AgCuIn2SeSTe2 (P1)

AgCuIn2SeSTe2 was derived from AgCuIn2Se2Te2 (C2) by replacing 50% of the Se by S in an ordered pattern.

How was it computed?
The geometry is from r2SCAN (500 eV cutoff). Values from the hybrid HSE06 and PBEsol follow a separate relaxation.

Computing times, on virtual CPUs of a shared Intel Xeon server
Method | k-points | One run
r2SCAN | 5×5×6 | 4.4 min on 2 CPUs
PBEsol | 5×5×6 | 3.2 min on 2 CPUs
r2SCAN+D4+SOC | 5×5×6 | 3.8 min on 8 CPUs
r2SCAN0 | 3×3×3 | 3.8 min on 2 CPUs
HSE06 | 3×3×3 | 3.7 min on 1 CPU
One run is the wall time to compute the 8-atom cell from scratch, at fixed geometry with those k-points, plus any analysis of its bands, orbitals and charges, which differs between methods. Semilocal runs correct the energies, forces and stresses of r2SCAN0 and HSE06 for a coarse k-mesh, and a single run's time leaves them out.

Spin-orbit coupling is left out of the properties listed below, though the crystal holds Te. The formation energy's elemental references include the S8 molecule. The HSE06 k-mesh is coarse, which can put its gap about 0.05 eV off.

Where are the atoms?
data_AgCuIn2SeSTe2
_symmetry_space_group_name_H-M 'P1'
_symmetry_Int_Tables_number 1
_cell_length_a 6.082
_cell_length_b 6.102
_cell_length_c 7.412
_cell_angle_alpha 114.07
_cell_angle_beta 113.4
_cell_angle_gamma 91.09
loop_
_atom_site_label
_atom_site_fract_x
_atom_site_fract_y
_atom_site_fract_z
Cu1 0.2983 0.7914 0.5598
S1 0.613 0.1306 0.7592
Se1 0.1486 0.6369 0.7622
Ag1 0.9717 0.9973 0.9812
In1 0.5054 0.4951 0.0056
In2 0.7636 0.2605 0.5335
Te1 0.3657 0.4015 0.2866
Te2 0.9218 0.8748 0.288

What does the calculation predict?
Property | r2SCAN | HSE06 | PBEsol
Band gap (eV) | 0.30 | 0.91 | 0.00
Formation energy (eV/atom) | −0.449 | −0.475 | −0.300
Volume per atom (Å³) | 28.13 | 28.38 | 27.37
Bulk modulus (GPa) | n/a | n/a | 54

In r2SCAN the valence edge is mainly Te p and Cu d. r2SCAN0 typically makes a semiconductor's gap 0.7 eV too wide. The hybrid r2SCAN0 in a DFT program disagrees on the band gap, giving 1.84 eV.

What is known of its stability?
At 0 K, r2SCAN finds no imaginary vibration at the zone centre.